Tetragonal Ti2PdIn from first principles

The starting structure is a calculated one from the Alexandria database (agm001228350).

Method
We optimised the atoms and lattice with plane-wave PBEsol in our DFT code, keeping the symmetry. We then ran the hybrid HSE06 (our DFT code) and the hybrid HISS (our DFT code) on the result. For comparison we relaxed it with the machine-learned potential SevenNet-l3i5.

Computing times, on virtual CPUs of a shared AMD EPYC server
Method | k-points | One run
PBEsol (our DFT code) | 9×9×8 | 19 s on 1 CPU
r2SCAN (VASP) | 9×9×8 | not given
MS-PBEl (VASP) | 9×9×8 | not given
HISS (our DFT code) | 7×7×7 | 64 s on 2 CPUs
HSE06 (our DFT code) | 7×7×7 | 49 s on 2 CPUs
RPA@r2SCAN (VASP) | n/a | not given
SevenNet-l3i5 | n/a | under 1 s on 1 CPU
PBEsol+DMFT (w2dynamics) | 14×14×12 | not given
One run is the wall time to compute the 4-atom cell from scratch, at fixed geometry with those k-points, plus any analysis of its bands, orbitals and charges, which differs between methods. The RPA's time for a cell covers about twenty starts of its program, on the primitive cell and several k-meshes, which count as one run. DMFT's k-points and times are for primitive cells, which can have fewer atoms, and one run covers its bands and all the iterations of its loop.

The Fermi velocity is from interpolated bands, which at times puts it 10 to 20% too low. HSE06 tends to make a metal's bands too wide and its moments too large, so a GGA is often nearer to measurement. HISS tends to make a metal's bands too wide and its moments too large, so a GGA is often nearer to measurement. HISS is a doubly range-separated hybrid on PBE, with exact exchange only at middle range. The density of states is a broadened average over interpolated bands, and can be 20% or more from the value at the Fermi level itself.

Structure
The crystal is tetragonal (P4/mmm). Its primitive cell in extended XYZ format, in Å:
4
Lattice="3.9481 0 0 0 3.9481 0 0 0 4.2472" pbc="T T T"
Ti 0 1.974 2.124
Ti 1.974 0 2.124
Pd 0 0 0
In 1.974 1.974 0

Stability
At 0 K, PBEsol finds no imaginary vibration at the zone centre, though SevenNet-l3i5 finds a vibration that is very soft or unstable. The RPA's numerical error is about 5 meV per atom in a crystal with a clear gap and 15 in one without, or at times three times that, so it doesn't resolve smaller differences. In RPA@r2SCAN (VASP), at the PBEsol geometry and so with some strain energy, this crystal's formation energy from the elements is −0.371 eV/atom.

Properties
Property | Method and value
Formation energy (eV/atom) | PBEsol gives −0.382, SevenNet-l3i5 gives −0.332
Volume per atom (Å³) | PBEsol gives 16.55, SevenNet-l3i5 gives 17.51
Bulk modulus (GPa) | PBEsol gives 138, SevenNet-l3i5 gives 127
Density of states at E_F (states/eV per atom) | PBEsol gives 1.08, HSE06 gives 0.83, HISS gives 0.85
Shear modulus (GPa) | PBEsol gives 47, SevenNet-l3i5 gives 29
Debye temperature from elasticity (K) | PBEsol gives 319, SevenNet-l3i5 gives 255
Highest phonon at Γ (cm⁻¹) | PBEsol gives 284, SevenNet-l3i5 gives 224
Mean Fermi velocity (10⁵ m/s) | PBEsol gives 3.4, HSE06 gives 4.2, HISS gives 3.9

It has no band gap in PBEsol, and the states at the Fermi level are mainly Ti d. It has none in HISS or HSE06 either. Dynamical mean-field theory (PBEsol+DMFT in w2dynamics; U = 5.1 eV and J = 0.7 eV on Pd d; U = 3.7 eV and J = 0.57 eV on Ti d) describes the paramagnet at 600 K. Such results depend on U and J. The paramagnet is a Fermi liquid. It has a mass enhancement of 1.4 and no large unscreened d moment.